Computed properties of Be2Ge2BiSb3 (C2)

This crystal was derived from BeSiSb2 (I-42d) by replacing 25% of the Sb by Bi in an ordered pattern, then replacing Si by Ge.

r2SCAN: meta-GGA DFT (our DFT code), gave the structure
HSE06: hybrid DFT (our DFT code), at the r2SCAN geometry
PBEsol: plane-wave DFT (our DFT code), relaxed for itself
MACE-MPA-0: machine-learned potential, relaxed for itself

Computing times, on virtual CPUs of a shared AMD EPYC server
Method | k-points | One run
r2SCAN (our DFT code) | 8×8×8 | 2.9 min on 2 CPUs
r2SCAN (VASP) | 8×8×8 | not given
PBEsol (our DFT code) | 8×8×8 | 3.5 min on 1 CPU
TM (VASP) | 8×8×8 | not given
SCAN (VASP) | 8×8×8 | not given
HISS (our DFT code) | 5×5×5 | 1.8 min on 4 CPUs
HSE06 (our DFT code) | 8×8×8 | 1.9 min on 16 CPUs
MACE-MPA-0 | n/a | under 1 s on 1 CPU
One run is the wall time to compute the 8-atom cell from scratch, at fixed geometry with those k-points, plus any analysis of its bands, orbitals and charges, which differs between methods.

Spin-orbit coupling is left out of the properties listed below, though the crystal holds Bi and Sb. The density of states is a broadened average over interpolated bands, and can be 20% or more from the value at the Fermi level itself.

The crystal is monoclinic (C2). Its primitive cell in JSON:
{"lattice_angstrom": [[-2.9642, 2.9524, 5.9519], [2.9613, -2.9524, 5.9504], [2.9642, 2.9524, -5.9519]], "species": ["Be", "Be", "Ge", "Ge", "Bi", "Sb", "Sb", "Sb"], "fractional": [[0.7513, 0.2358, 0.4952], [0.0094, 0.0142, 0.0155], [0.2442, 0.752, 0.497], [0.4951, 0.498, 0.9922], [0.6622, 0.625, 0.5372], [0.3721, 0.9019, 0.0242], [0.0935, 0.125, 0.4685], [0.8723, 0.3481, 0.9701]]}

At 0 K, MACE-MPA-0 finds no imaginary vibration in a supercell of 64 atoms. In r2SCAN it is unstable against its elements.

Property | Method and value
Band gap (eV) | r2SCAN gives 0.16, HSE06 gives 0.44, PBEsol gives 0.00
Formation energy (eV/atom) | r2SCAN gives 0.059, PBEsol gives 0.115, MACE-MPA-0 gives 0.121
Volume per atom (Å³) | r2SCAN gives 26.03, PBEsol gives 25.57, MACE-MPA-0 gives 26.58
Bulk modulus (GPa) | MACE-MPA-0 gives 60
Density of states at E_F (states/eV per atom) | PBEsol gives 0.04